Crystal record: NbZr4Zn3 (P4/mmm)

This crystal was derived from HfZr4Zn3 (P4/mmm) by replacing Hf by Nb.

Our DFT code relaxed the cell in PBEsol, with our DFT code's soft PAW datasets, plane waves to 420 eV, Gaussian smearing of 0.1 eV. A copy was also relaxed with the machine-learned potential PET-OMat-S.

Computing times, on virtual CPUs of a shared AMD EPYC server
Method | k-points | One run
PBEsol (our DFT code) | 11×11×2 | 32 s on 1 CPU
r2SCAN-L (VASP) | 11×11×2 | not given
r2SCAN (GPAW) | 11×11×2 | not given
HSE06 (our DFT code) | 9×9×2 | 39 s on 4 CPUs
PET-OMat-S | n/a | under 1 s on 1 CPU
One run is the wall time to compute the 8-atom cell from scratch, at fixed geometry with those k-points, plus any analysis of its bands, orbitals and charges, which differs between methods.

The cell's proportions changed by 28% as it relaxed. The resistivity is only the part that phonons cause in a perfect, ordered crystal, by the Boltzmann equation with harmonic phonons and no thermal expansion. In tests, half of 74 compounds measured 1.1 to 2 times r2SCAN's value, or 1.2 to 2.1 times PBEsol's, in part from their defects. A quarter measured more, carbides often several times as much, and a few about a third less than was computed. With a mean free path under about 3 nm a real metal's resistivity begins to saturate. That is left out, and may be why PBEsol puts titanium's and vanadium's about 25% high. The mean over directions is the inverse of the mean conductivity, and is near a polycrystal's value. The k-mesh alone can make changes of about 3% in the density of states, so its trend here is hardly resolved.

The crystal is tetragonal (P4/mmm). Its primitive cell in extended XYZ format, in Å:
8
Lattice="3.3688 0 0 0 3.3688 0 0 0 12.9409" pbc="T T T"
Zn 0 0 6.47
Zn 0 0 3.259
Zn 0 0 9.682
Zr 1.684 1.684 1.647
Zr 1.684 1.684 11.294
Zr 1.684 1.684 4.865
Zr 1.684 1.684 8.075
Nb 0 0 0

At 0 K, PBEsol finds no imaginary vibration in a supercell of 256 atoms.

Formation energy (eV/atom): PBEsol gives −0.203, PET-OMat-S gives −0.199
Volume per atom (Å³): PBEsol gives 18.36, PET-OMat-S gives 19.19
Resistivity from phonons at 300 K (mean over directions), in μΩ cm: PBEsol gives 53.2
Bulk modulus (GPa): PBEsol gives 117, PET-OMat-S gives 106

It has no band gap in PBEsol, and the states at the Fermi level are mainly Zr d and Nb d. It has none in HSE06 either.